Relaxed structures: Pt3Al

The amount of Nb in Pt3Al was varied, by putting it in place of one Al atom in cells of 32 and 16 atoms. In each cell the atoms and the lattice relaxed.

Pt3Al (I4/mcm), relaxed in PBEsol+SOC (our DFT code):
{"group": "I4/mcm", "cell": {"a": 5.464, "c": 7.786}, "sites": [["Al", "4b", 0, 0.5, 0.25], ["Pt", "4a", 0, 0, 0.25], ["Pt", "8h", 0.2256, 0.2743, 0.5]]}

Pt3Al (I4/mcm), relaxed in N12 (VASP):
{"group": "I4/mcm", "cell": {"a": 5.441, "c": 7.925}, "sites": [["Al", "4b", 0, 0.5, 0.25], ["Pt", "4a", 0, 0, 0.25], ["Pt", "8h", 0.2025, 0.2975, 0.5]]}

Nb substituting for Al in Pt3Al (I4/mcm), 12.5% Nb, relaxed in r2SCAN (our DFT code):
{"group": "I-4m2", "cell": {"a": 7.791, "c": 15.66}, "sites": [["Al", "2a", 0, 0, 0], ["Al", "2c", 0, 0.5, 0.25], ["Al", "2d", 0, 0.5, 0.75], ["Al", "4e", 0, 0, 0.2493], ["Al", "4f", 0, 0.5, 0.5004], ["Nb", "2b", 0, 0, 0.5], ["Pt", "8g", 0.2497, 0.2497, 0], ["Pt", "8h", 0.2466, 0.2534, 0.25], ["Pt", "8i", 0, 0.2269, 0.124], ["Pt", "8i", 0, 0.231, 0.6268], ["Pt", "8i", 0, 0.2695, 0.3768], ["Pt", "8i", 0, 0.272, 0.8733]]}

Nb substituting for Al in Pt3Al (I4/mcm), 12.5% Nb, relaxed in PBEsol (VASP):
{"group": "I-4m2", "cell": {"a": 7.762, "c": 15.551}, "sites": [["Al", "2a", 0, 0, 0], ["Al", "2c", 0, 0.5, 0.25], ["Al", "2d", 0, 0.5, 0.75], ["Al", "4e", 0, 0, 0.2495], ["Al", "4f", 0, 0.5, 0.5001], ["Nb", "2b", 0, 0, 0.5], ["Pt", "8g", 0.2499, 0.2499, 0.5], ["Pt", "8h", 0.2487, 0.2513, 0.25], ["Pt", "8i", 0, 0.2431, 0.1248], ["Pt", "8i", 0, 0.2444, 0.6253], ["Pt", "8i", 0, 0.255, 0.3758], ["Pt", "8i", 0, 0.2562, 0.8741]]}

Nb substituting for Al in Pt3Al (I4/mcm), 12.5% Nb, relaxed in N12 (VASP):
{"group": "I-4m2", "cell": {"a": 7.761, "c": 15.698}, "sites": [["Al", "2a", 0, 0, 0], ["Al", "2c", 0, 0.5, 0.25], ["Al", "2d", 0, 0.5, 0.75], ["Al", "4e", 0, 0, 0.2486], ["Al", "4f", 0, 0.5, 0.5009], ["Nb", "2b", 0, 0, 0.5], ["Pt", "8g", 0.2498, 0.2498, 0], ["Pt", "8h", 0.2451, 0.2549, 0.25], ["Pt", "8i", 0, 0.2143, 0.1236], ["Pt", "8i", 0, 0.2195, 0.6283], ["Pt", "8i", 0, 0.2814, 0.3777], ["Pt", "8i", 0, 0.2847, 0.8731]]}

Nb substituting for Al in Pt3Al (I4/mcm), 12.5% Nb, relaxed in HSE06 (our DFT code):
{"group": "I-4m2", "cell": {"a": 7.773, "c": 15.612}, "sites": [["Al", "2a", 0, 0, 0], ["Al", "2c", 0, 0.5, 0.25], ["Al", "2d", 0, 0.5, 0.75], ["Al", "4e", 0, 0, 0.2492], ["Al", "4f", 0, 0.5, 0.5006], ["Nb", "2b", 0, 0, 0.5], ["Pt", "8g", 0.25, 0.25, 0], ["Pt", "8h", 0.2464, 0.2536, 0.25], ["Pt", "8i", 0, 0.2273, 0.1239], ["Pt", "8i", 0, 0.2311, 0.6266], ["Pt", "8i", 0, 0.269, 0.3769], ["Pt", "8i", 0, 0.2715, 0.8732]]}

Nb substituting for Al in Pt3Al (I4/mcm), 25% Nb, relaxed in r2SCAN (our DFT code) (doubtful: the cell's symmetry or starting geometry may have kept it from a lower structure):
{"group": "P4/mmm", "cell": {"a": 5.535, "c": 7.815}, "sites": [["Al", "1a", 0, 0, 0], ["Al", "1b", 0, 0, 0.5], ["Al", "1d", 0.5, 0.5, 0.5], ["Nb", "1c", 0.5, 0.5, 0], ["Pt", "2e", 0, 0.5, 0.5], ["Pt", "2f", 0, 0.5, 0], ["Pt", "8r", 0.2508, 0.2508, 0.2498]]}

Nb substituting for Al in Pt3Al (I4/mcm), 25% Nb, relaxed in PBEsol (VASP):
{"group": "P4/mmm", "cell": {"a": 5.507, "c": 7.783}, "sites": [["Al", "1a", 0, 0, 0], ["Al", "1b", 0, 0, 0.5], ["Al", "1d", 0.5, 0.5, 0.5], ["Nb", "1c", 0.5, 0.5, 0], ["Pt", "2e", 0, 0.5, 0.5], ["Pt", "2f", 0, 0.5, 0], ["Pt", "8r", 0.2509, 0.2509, 0.2496]]}

Nb substituting for Al in Pt3Al (I4/mcm), 25% Nb, relaxed in PBEsol+SOC (our DFT code):
{"group": "P4/mmm", "cell": {"a": 5.507, "c": 7.781}, "sites": [["Al", "1a", 0, 0, 0], ["Al", "1b", 0, 0, 0.5], ["Al", "1d", 0.5, 0.5, 0.5], ["Nb", "1c", 0.5, 0.5, 0], ["Pt", "2e", 0, 0.5, 0.5], ["Pt", "2f", 0, 0.5, 0], ["Pt", "8r", 0.2508, 0.2508, 0.2498]]}

Nb substituting for Al in Pt3Al (I4/mcm), 25% Nb, relaxed in N12 (VASP) (doubtful: the cell's symmetry or starting geometry may have kept it from a lower structure):
{"group": "P4/mmm", "cell": {"a": 5.524, "c": 7.788}, "sites": [["Al", "1a", 0, 0, 0], ["Al", "1b", 0, 0, 0.5], ["Al", "1d", 0.5, 0.5, 0.5], ["Nb", "1c", 0.5, 0.5, 0], ["Pt", "2e", 0, 0.5, 0.5], ["Pt", "2f", 0, 0.5, 0], ["Pt", "8r", 0.2509, 0.2509, 0.2496]]}

Nb substituting for Al in Pt3Al (I4/mcm), 25% Nb, relaxed in r2SCAN+SOC (our DFT code):
{"group": "P4/mmm", "cell": {"a": 5.533, "c": 7.806}, "sites": [["Al", "1a", 0, 0, 0], ["Al", "1b", 0, 0, 0.5], ["Al", "1d", 0.5, 0.5, 0.5], ["Nb", "1c", 0.5, 0.5, 0], ["Pt", "2e", 0, 0.5, 0.5], ["Pt", "2f", 0, 0.5, 0], ["Pt", "8r", 0.2507, 0.2507, 0.25]]}

Nb substituting for Al in Pt3Al (I4/mcm), 25% Nb, relaxed in HSE06 (our DFT code) (doubtful: the cell's symmetry or starting geometry may have kept it from a lower structure):
{"group": "P4/mmm", "cell": {"a": 5.522, "c": 7.788}, "sites": [["Al", "1a", 0, 0, 0], ["Al", "1b", 0, 0, 0.5], ["Al", "1d", 0.5, 0.5, 0.5], ["Nb", "1c", 0.5, 0.5, 0], ["Pt", "2e", 0, 0.5, 0.5], ["Pt", "2f", 0, 0.5, 0], ["Pt", "8r", 0.251, 0.251, 0.2494]]}
